Relaxed structures: LaNi2Si2

In LaNi2Si2, every La atom was replaced by Sc or Lu. Each began in the structure of LaNi2Si2, and the atoms and the lattice relaxed within its symmetry.

LaNi2Si2 (I4/mmm), relaxed in PBEsol (VASP):
{"group": "I4/mmm", "cell": {"a": 4.076, "c": 9.557}, "sites": [["La", "2a", 0, 0, 0], ["Ni", "4d", 0, 0.5, 0.25], ["Si", "4e", 0, 0, 0.367]]}

ScNi2Si2 (I4/mmm), relaxed in PBEsol (VASP):
{"group": "I4/mmm", "cell": {"a": 3.776, "c": 9.517}, "sites": [["Ni", "4d", 0, 0.5, 0.25], ["Sc", "2a", 0, 0, 0], ["Si", "4e", 0, 0, 0.3787]]}

LuNi2Si2 (I4/mmm), relaxed in PBEsol (VASP):
{"group": "I4/mmm", "cell": {"a": 3.87, "c": 9.424}, "sites": [["Lu", "2a", 0, 0, 0], ["Ni", "4d", 0, 0.5, 0.25], ["Si", "4e", 0, 0, 0.375]]}

ScNi2Si2 (I4/mmm), held on the lattice of LaNi2Si2, relaxed in PBEsol (VASP):
{"group": "I4/mmm", "cell": {"a": 4.076, "c": 9.557}, "sites": [["Ni", "4d", 0, 0.5, 0.25], ["Sc", "2a", 0, 0, 0], ["Si", "4e", 0, 0, 0.3708]]}
